Relaxed structures: Cu2O

In Cu2O, a fraction x of the Cu atoms was replaced by Ag. Every composition used one cell of 12 atoms with 8 of these sites, and the atoms and the lattice relaxed.

Cu2O (Pn-3m), relaxed in r2SCAN (GPAW):
{"group": "Pn-3m", "origin": 2, "cell": {"a": 4.267}, "sites": [["Cu", "4c", 0, 0, 0.5], ["O", "2a", 0.25, 0.25, 0.25]]}

Cu3AgO2 (R-3m), relaxed in PBEsol (VASP):
{"group": "R-3m", "cell": {"a": 5.604, "c": 9.114}, "sites": [["Ag", "3b", 0, 0, 0.5], ["Cu", "9d", 0, 0.5, 0.5], ["O", "6c", 0, 0, 0.2595]]}

CuAgO (Cmme), relaxed in PBEsol (VASP):
{"group": "Cmme", "cell": {"a": 5.932, "b": 7.56, "c": 3.916}, "sites": [["Ag", "4d", 0, 0, 0.5], ["Cu", "4e", 0.25, 0.25, 0], ["O", "4g", 0, 0.25, 0.7353]]}

CuAgO (Cmme), relaxed in r2SCAN (GPAW):
{"group": "Cmme", "cell": {"a": 6.007, "b": 7.64, "c": 3.963}, "sites": [["Ag", "4d", 0, 0, 0.5], ["Cu", "4e", 0.25, 0.25, 0], ["O", "4g", 0, 0.25, 0.74]]}

CuAg3O2 (R-3m), relaxed in PBEsol (VASP):
{"group": "R-3m", "cell": {"a": 6.895, "c": 7.031}, "sites": [["Ag", "9d", 0, 0.5, 0.5], ["Cu", "3b", 0, 0, 0.5], ["O", "6c", 0, 0, 0.2442]]}

Ag2O (Pn-3m), relaxed in PBEsol (VASP):
{"group": "Pn-3m", "origin": 2, "cell": {"a": 4.704}, "sites": [["Ag", "4c", 0, 0, 0.5], ["O", "2a", 0.25, 0.25, 0.25]]}
